Crystal record: CsRbCa2AsSb (P4mm)

CsRbCa2AsSb was built from Cs2Ca2AsSb (P4mm) by replacing 50% of the Cs by Rb in an ordered pattern.

The geometry is from r2SCAN (our DFT code, 500 eV cutoff) under symmetry constraints. Single-point runs followed with the hybrid HISS+SOC (our DFT code). Values from PBEsol (our DFT code) and the machine-learned potential PET-OMAD-S follow a separate relaxation.

Computing times, on virtual CPUs of a shared AMD EPYC server
Method | k-points | One run
r2SCAN (our DFT code) | 5×5×3 | 31 s on 1 CPU
PBEsol (our DFT code) | 5×5×3 | 21 s on 1 CPU
r2SCAN+D4 (our DFT code) | 5×5×3 | 17 s on 1 CPU
MGGAC (VASP) | 5×5×3 | not given
HSE06 (VASP) | 3×3×2 | not given
HISS+SOC (our DFT code) | 3×3×2 | 2.1 min on 2 CPUs
G0W0@LDA (ABINIT) | 2×2×2 | not given
QSGW (VASP) | 2×2×1 | not given
PET-OMAD-S | n/a | under 1 s on 1 CPU
One run is the wall time to compute the 6-atom cell from scratch, at fixed geometry with those k-points, plus any analysis of its bands, orbitals and charges, which differs between methods.

HISS is a doubly range-separated hybrid on PBE, with exact exchange only at middle range.

Property | Method and value
Band gap (eV) | r2SCAN gives 2.00, PBEsol gives 1.52, HISS+SOC gives 2.22
Formation energy (eV/atom) | r2SCAN gives −1.026, PBEsol gives −0.838, PET-OMAD-S gives −0.838
Volume per atom (Å³) | r2SCAN gives 39.32, PBEsol gives 37.84, PET-OMAD-S gives 37.75
Mean static permittivity | r2SCAN gives 11.0, PBEsol gives 12.3
Bulk modulus (GPa) | PBEsol gives 19, PET-OMAD-S gives 19
Harmonic-mean electron mass (m_e) | r2SCAN gives 0.256, PBEsol gives 0.223
Mean electronic permittivity | r2SCAN gives 5.42, PBEsol gives 6.26
Shear modulus (GPa) | PBEsol gives 10, PET-OMAD-S gives 11

In r2SCAN the gap is indirect. QSGW tends to overestimate gaps. The self-consistent QSGW in the program VASP gives a band gap of 2.66 eV. The cohesive energies that follow leave out zero-point motion and spin-orbit coupling. Auxiliary-field quantum Monte Carlo (AFQMC, in our DFT code with VASP) gives a cohesive energy of 2.77 ± 0.11 eV/atom at the r2SCAN geometry, while PBEsol gives 2.90, r2SCAN gives 2.86, Hartree-Fock gives 1.60 and the RPA on Hartree-Fock's orbitals gives 2.56.

At 0 K, r2SCAN finds no imaginary vibration at the zone centre.

{"space_group": "P4mm (No. 99)", "abc_angstrom": [5.275, 5.275, 8.479], "angles": [90, 90, 90], "sites": [["Ca", "2c", 0, 0.5, 0.6461], ["As", "1b", 0.5, 0.5, 0.8128], ["Sb", "1a", 0, 0, 0.4438], ["Cs", "1a", 0, 0, 0.0009], ["Rb", "1b", 0.5, 0.5, 0.2696]]}